Trigonal AlGa2SbAs2 from first principles

AlGa2SbAs2 was modelled from Ga3PAs2 (P3m1; itself made from GaAs by substitution) by replacing P by Sb, then replacing 33.3% of the Ga by Al in an ordered pattern.

VASP relaxed the cell in PBEsol, with PBE PAW potentials (Al, Ga_d, As, Sb), a 450 eV cutoff, Gaussian smearing of 0.02 eV. That geometry also served for the hybrid HSE06 (VASP) and r2SCAN (GPAW). A copy was also relaxed with the machine-learned potential PET-MAD-S 1.6.

Computing times, on virtual CPUs of a shared server
Method | k-points | One run
PBEsol (VASP) | 7×7×3 | not given
r2SCAN (GPAW) | 7×7×3 | 96 s on 2 CPUs
HSE06 (VASP) | 4×4×1 | not given
PET-MAD-S 1.6 | n/a | under 1 s on 1 CPU
One run is the wall time to compute the 6-atom cell from scratch, at fixed geometry with those k-points, plus any analysis of its bands, orbitals and charges, which differs between methods.

Property | Method and value
Band gap (eV) | PBEsol gives 0.00, HSE06 gives 0.69, r2SCAN gives 0.28
Formation energy (eV/atom) | PBEsol gives −0.247, PET-MAD-S 1.6 gives −0.394
Volume per atom (Å³) | PBEsol gives 24.72, PET-MAD-S 1.6 gives 24.83
Bulk modulus (GPa) | PBEsol gives 63, PET-MAD-S 1.6 gives 60
Highest TO phonon at Γ (cm⁻¹) | PBEsol gives 331, PET-MAD-S 1.6 gives 335

It has no band gap in PBEsol.

At 0 K, PBEsol finds no imaginary vibration at the zone centre.

The crystal is trigonal (P3m1). Its primitive cell in extended XYZ format, in Å:
6
Lattice="2.0584 0 3.5653 -4.1168 0 0 0 -10.1066 0" pbc="T T T"
Sb 0 -7.583 0
Al 0 -0.143 0
Ga 0 -6.587 2.377
Ga -2.058 -3.377 1.188
As 0 -4.144 2.377
As -2.058 -0.907 1.188

Al has 3 As at 2.50 and 1 Sb at 2.67 Å.